Relaxed structures: SnSi3C4

In SnSi3C4, every Sn atom was replaced by Ge or Pb. Each began in the structure of SnSi3C4, and the atoms and the lattice relaxed within its symmetry.

SnSi3C4 (Pmm2), relaxed in r2SCAN+D3(BJ) (VASP):
{"group": "Pmm2", "cell": {"a": 3.178, "b": 6.394, "c": 4.513}, "sites": [["C", "1c", 0.5, 0, 0.4863], ["C", "1d", 0.5, 0.5, 0.558], ["C", "2g", 0, 0.2252, 0.9808], ["Si", "1a", 0, 0, 0.2436], ["Si", "2h", 0.5, 0.2386, 0.7498], ["Sn", "1b", 0, 0.5, 0.2507]]}

SnSi3C4 (Pmm2), relaxed in PBE+D3(BJ) (SIESTA):
{"group": "Pmm2", "cell": {"a": 3.201, "b": 6.437, "c": 4.54}, "sites": [["C", "1c", 0.5, 0, 0.4863], ["C", "1d", 0.5, 0.5, 0.5581], ["C", "2g", 0, 0.2249, 0.9805], ["Si", "1a", 0, 0, 0.2446], ["Si", "2h", 0.5, 0.2381, 0.7498], ["Sn", "1b", 0, 0.5, 0.2502]]}

GeSi3C4 (Pmm2), relaxed in PBEsol (GPAW):
{"group": "Pmm2", "cell": {"a": 3.126, "b": 6.253, "c": 4.417}, "sites": [["C", "1c", 0.5, 0, 0.4953], ["C", "1d", 0.5, 0.5, 0.5196], ["C", "2g", 0, 0.2412, 0.9928], ["Ge", "1b", 0, 0.5, 0.2512], ["Si", "1a", 0, 0, 0.2484], ["Si", "2h", 0.5, 0.2458, 0.75]]}

GeSi3C4 (Pmm2), relaxed in r2SCAN+D3(BJ) (VASP):
{"group": "Pmm2", "cell": {"a": 3.107, "b": 6.217, "c": 4.393}, "sites": [["C", "1c", 0.5, 0, 0.4953], ["C", "1d", 0.5, 0.5, 0.5192], ["C", "2g", 0, 0.2413, 0.9929], ["Ge", "1b", 0, 0.5, 0.2513], ["Si", "1a", 0, 0, 0.2483], ["Si", "2h", 0.5, 0.2459, 0.75]]}

PbSi3C4 (Pmm2), relaxed in r2SCAN+D3(BJ) (VASP):
{"group": "Pmm2", "cell": {"a": 3.202, "b": 6.469, "c": 4.57}, "sites": [["C", "1c", 0.5, 0, 0.4827], ["C", "1d", 0.5, 0.5, 0.5779], ["C", "2g", 0, 0.2169, 0.9744], ["Pb", "1b", 0, 0.5, 0.249], ["Si", "1a", 0, 0, 0.2425], ["Si", "2h", 0.5, 0.2359, 0.7495]]}

PbSi3C4 (Pmm2), relaxed in PBE+D3(BJ) (SIESTA):
{"group": "Pmm2", "cell": {"a": 3.228, "b": 6.511, "c": 4.597}, "sites": [["C", "1c", 0.5, 0, 0.4827], ["C", "1d", 0.5, 0.5, 0.5781], ["C", "2g", 0, 0.2166, 0.974], ["Pb", "1b", 0, 0.5, 0.2487], ["Si", "1a", 0, 0, 0.2435], ["Si", "2h", 0.5, 0.2351, 0.7495]]}

PbSi3C4 (Pmm2), held on the lattice of SnSi3C4, relaxed in PBEsol (GPAW):
{"group": "Pmm2", "cell": {"a": 3.191, "b": 6.416, "c": 4.527}, "sites": [["C", "1c", 0.5, 0, 0.4831], ["C", "1d", 0.5, 0.5, 0.5754], ["C", "2g", 0, 0.2181, 0.9749], ["Pb", "1b", 0, 0.5, 0.2485], ["Si", "1a", 0, 0, 0.2444], ["Si", "2h", 0.5, 0.2355, 0.7494]]}

PbSi3C4 (Pmm2), held on the lattice of SnSi3C4, relaxed in r2SCAN+D3(BJ) (VASP):
{"group": "Pmm2", "cell": {"a": 3.178, "b": 6.394, "c": 4.513}, "sites": [["C", "1c", 0.5, 0, 0.4826], ["C", "1d", 0.5, 0.5, 0.5782], ["C", "2g", 0, 0.217, 0.9741], ["Pb", "1b", 0, 0.5, 0.2486], ["Si", "1a", 0, 0, 0.2435], ["Si", "2h", 0.5, 0.2355, 0.7495]]}
